Computed properties of In3GaAl2P3Sb2As (R3)

In3GaAl2P3Sb2As was derived from In4Al2P3As3 (R3; itself made from InAs by substitution) by replacing 66.7% of the As by Sb in an ordered pattern, then replacing 25% of the In by Ga in an ordered pattern.

Structure relaxed by r2SCAN in the program VASP. Also run on that structure: the hybrid HSE06 (VASP). Relaxed separately: PBEsol (VASP).

Computing times, on virtual CPUs of a shared Intel Xeon server
Method | k-points | One run
r2SCAN (VASP) | 6×6×6 | 2.7 min on 8 CPUs
PBEsol (VASP) | 6×6×6 | 2.9 min on 4 CPUs
HSE06 (VASP) | 3×3×3 | 7 min on 16 CPUs
One run is the wall time to compute the 12-atom cell from scratch, at fixed geometry with those k-points, plus any analysis of its bands, orbitals and charges, which differs between methods.

Spin-orbit coupling is left out of the properties listed below, though the crystal holds Sb. The formation energy's elemental references include orthorhombic P. The density of states is a broadened average over interpolated bands, and can be 20% or more from the value at the Fermi level itself.

The crystal is trigonal (R3). Its primitive cell in extended XYZ format, in Å:
12
Lattice="6.965 3.6097 2.0841 6.965 -3.6097 2.0841 6.965 0 -4.1681" pbc="T T T"
Al 17.463 0 0
Al 3.688 0 0
P 11.221 1.212 -2.06
P 11.221 1.178 2.079
P 11.221 -2.39 -0.02
Sb 7.889 0 0
Sb 1.049 0 0
As 14.97 0 0
Ga 10.512 0 0
In 13.78 1.173 -1.956
In 13.78 1.108 1.994
In 13.78 -2.281 -0.038

Property | r2SCAN | HSE06 | PBEsol
Band gap (eV) | 0.06 | 0.29 | 0.00
Formation energy (eV/atom) | −0.293 | n/a | −0.149
Volume per atom (Å³) | 26.20 | n/a | 25.92
Density of states within 0.4 eV of E_F (states/eV per atom) | n/a | n/a | 0.09

The r2SCAN gap is so narrow that the bands may be crossed or inverted.

At 0 K, the machine-learned potential PET-OMat-S finds no imaginary vibration at the zone centre. Its r2SCAN energy of mixing from In4Al2P3Sb2As and Ga4Al2P3Sb2As in the R3 structure is +43 meV/atom.